Relaxed structures: Cu3Sn

A uniaxial stress strained Cu3Sn along [001]. Positive strain is tensile. The atoms and the rest of the lattice relaxed, so that the only stress is the imposed one.

Cu3Sn (Pmmn), -1% uniaxial strain along [001], relaxed in PBEsol (GPAW):
{"group": "Pmmn", "origin": 2, "cell": {"a": 4.28, "b": 5.465, "c": 4.735}, "sites": [["Cu", "2b", 0.25, 0.75, 0.3027], ["Cu", "4e", 0.25, 0.0023, 0.8434], ["Sn", "2a", 0.25, 0.25, 0.341]]}

Cu3Sn (Pmmn), -2% uniaxial strain along [001], relaxed in PBEsol (GPAW):
{"group": "Pmmn", "origin": 2, "cell": {"a": 4.294, "b": 5.49, "c": 4.687}, "sites": [["Cu", "2b", 0.25, 0.75, 0.3047], ["Cu", "4e", 0.25, 0.0017, 0.8418], ["Sn", "2a", 0.25, 0.25, 0.3389]]}

Cu3Sn (Pmmn), -3% uniaxial strain along [001], relaxed in PBEsol (GPAW):
{"group": "Pmmn", "origin": 2, "cell": {"a": 4.31, "b": 5.516, "c": 4.639}, "sites": [["Cu", "2b", 0.25, 0.75, 0.3065], ["Cu", "4e", 0.25, 0.0008, 0.8401], ["Sn", "2a", 0.25, 0.25, 0.3365]]}

Cu3Sn (Pmmn), -3% uniaxial strain along [001], other dimensions held, relaxed in PBEsol (GPAW):
{"group": "Pmmn", "origin": 2, "cell": {"a": 4.268, "b": 5.442, "c": 4.639}, "sites": [["Cu", "2b", 0.25, 0.75, 0.3066], ["Cu", "4e", 0.25, 0.0011, 0.841], ["Sn", "2a", 0.25, 0.25, 0.3381]]}
